Relaxed structures: MgTe

In MgTe, every Mg atom was replaced by Be or Zn. Each began in the structure of MgTe, and the atoms and the lattice relaxed within its symmetry.

MgTe (R-3m), relaxed in LDA (Quantum ESPRESSO):
{"group": "R-3m", "cell": {"a": 4.567, "c": 20.553}, "sites": [["Mg", "6c", 0, 0, 0.1172], ["Te", "6c", 0, 0, 0.2562]]}

MgTe (R-3m), relaxed in r2SCAN+rVV10 (VASP):
{"group": "R-3m", "cell": {"a": 4.631, "c": 21.397}, "sites": [["Mg", "6c", 0, 0, 0.1175], ["Te", "6c", 0, 0, 0.2525]]}

BeTe (R-3m), relaxed in r2SCAN+D3(BJ) (VASP):
{"group": "R-3m", "cell": {"a": 3.947, "c": 20.823}, "sites": [["Be", "6c", 0, 0, 0.1278], ["Te", "6c", 0, 0, 0.2487]]}

BeTe (R-3m), relaxed in rev-vdW-DF2 (VASP):
{"group": "R-3m", "cell": {"a": 3.954, "c": 20.67}, "sites": [["Be", "6c", 0, 0, 0.1278], ["Te", "6c", 0, 0, 0.25]]}

ZnTe (R-3m), relaxed in LDA (Quantum ESPRESSO):
{"group": "R-3m", "cell": {"a": 4.202, "c": 20.23}, "sites": [["Te", "6c", 0, 0, 0.2588], ["Zn", "6c", 0, 0, 0.1235]]}

ZnTe (R-3m), relaxed in r2SCAN+rVV10 (VASP):
{"group": "R-3m", "cell": {"a": 4.281, "c": 21.146}, "sites": [["Te", "6c", 0, 0, 0.255], ["Zn", "6c", 0, 0, 0.1233]]}
